Relaxed structures: Li2TaSbO6

Biaxial strain was applied to Li2TaSbO6 in the (11-20) plane. Positive strain is tensile. Indices refer to the conventional cell of the ordered crystal (R3). The atoms and the rest of the lattice relaxed, so that the only stress is the imposed one.

Li2TaSbO6 (R3), -1.2% biaxial strain in the (11-20) plane, relaxed in PBEsol (VASP):
10
Lattice="3.9094 -2.6804 2.5876 0.4219 -5.3611 -0.0003 3.9096 -2.6807 -2.5882" pbc="T T T"
O 3.436 -4.259 -1.576
O 3.654 -6.933 -1.009
O 5.906 -5.199 -0.677
Sb 8.201 -10.679 -0.004
Li 6.403 -8.323 -0.003
Ta 4.086 -5.328 0.002
Li 2.326 -3.012 0.003
O 2.209 -5.197 0.681
O 4.349 -3.554 0.914
O 4.561 -6.235 1.663

Li2TaSbO6 (R3), +1.2% biaxial strain in the (11-20) plane, relaxed in PBEsol (VASP):
10
Lattice="4.0046 -2.7457 2.5532 0.4321 -5.4913 0.0001 4.0044 -2.7456 -2.5529" pbc="T T T"
O 3.542 -4.344 -1.563
O 3.767 -7.084 -0.987
O 6.045 -5.334 -0.63
Sb 8.405 -10.926 0.003
Li 6.546 -8.526 0.002
Ta 4.191 -5.442 -0.003
Li 2.369 -3.099 -0.002
O 2.268 -5.329 0.638
O 4.44 -3.657 0.908
O 4.653 -6.405 1.636

Li2TaSbO6 (R3), +2.4% biaxial strain in the (11-20) plane, relaxed in PBEsol (VASP):
10
Lattice="4.0522 -2.7784 2.5363 0.4372 -5.5565 0.0004 4.0518 -2.778 -2.5353" pbc="T T T"
O 3.593 -4.383 -1.553
O 3.822 -7.156 -0.979
O 6.113 -5.399 -0.608
Sb 8.508 -11.05 0.007
Li 6.619 -8.63 0.004
Ta 4.246 -5.5 -0.005
Li 2.394 -3.153 -0.003
O 2.297 -5.39 0.619
O 4.485 -3.708 0.904
O 4.698 -6.489 1.622

Li2TaSbO6 (R3), +2.4% biaxial strain in the (11-20) plane, other dimensions held, relaxed in PBEsol (VASP):
10
Lattice="4.052 -2.7782 2.5705 0.4372 -5.5565 0 4.052 -2.7782 -2.5705" pbc="T T T"
O 3.607 -4.381 -1.563
O 3.837 -7.151 -1.004
O 6.114 -5.403 -0.604
Sb 8.505 -11.053 0.003
Li 6.613 -8.616 0
Ta 4.242 -5.505 -0.004
Li 2.394 -3.14 -0.001
O 2.296 -5.395 0.615
O 4.477 -3.717 0.928
O 4.691 -6.498 1.629
